Monoclinic MgSc2GeO6 from first principles

The starting structure is that of MgLa2TiO6 (P2_1/c), with Ti replaced by Ge and La replaced by Sc.

The DFT code relaxed the cell in r2SCAN, with the DFT code's soft PAW datasets, plane waves to 500 eV, Gaussian smearing of 0.02 eV. That geometry also served for the hybrid HSE06. A copy was also relaxed with PBEsol and the machine-learned potential MACE-MPA-0.

Computing times, on virtual CPUs of a shared Intel Xeon (Granite Rapids) server
Method | k-points | One run
r2SCAN | 5×4×3 | 1.8 min on 2 CPUs
PBEsol | 5×4×3 | 1.9 min on 1 CPU
r2SCAN+D3(BJ) | 5×4×3 | 2.1 min on 1 CPU
HSE06 | 3×2×2 | 3.7 min on 1 CPU
MACE-MPA-0 | n/a | under 1 s on 1 CPU
One run is the wall time to compute the 20-atom cell from scratch, at fixed geometry with those k-points, plus any analysis of its bands, orbitals and charges, which differs between methods.

The crystal is monoclinic, P21/c (No. 14), with a = 5.011 Å, b = 5.329 Å, c = 8.967 Å, β = 123.6°. Its sites are O 4e (0.401, 0.439, 0.264), 4e (0.754, 0.296, 0.077), 4e (0.135, 0.317, 0.436); Mg 2c (0, 0, 1/2); Sc 4e (0.221, 0.068, 0.247); Ge 2b (1/2, 0, 0). Mg has 6 O at 2.02 to 2.12 Å; Sc has 6 O at 2.06 to 2.37 Å; Ge has 6 O at 1.86 to 1.92 Å.

Band gap (eV): r2SCAN gives 5.02, HSE06 gives 6.31, PBEsol gives 4.41
Formation energy (eV/atom): r2SCAN gives −3.066, PBEsol gives −2.889, MACE-MPA-0 gives −2.948
Volume per atom (Å³): r2SCAN gives 9.97, PBEsol gives 9.96, MACE-MPA-0 gives 10.34
Mean static permittivity: r2SCAN gives 20.5, PBEsol gives 21.7
Bulk modulus (GPa): PBEsol gives 177, MACE-MPA-0 gives 160
Harmonic-mean electron mass (m_e): r2SCAN gives 1.773, PBEsol gives 1.562

In r2SCAN the gap is nearly direct; the valence edge is mainly O p; the conduction edge is mainly Sc d.

At 0 K, r2SCAN finds no imaginary vibration at the zone centre.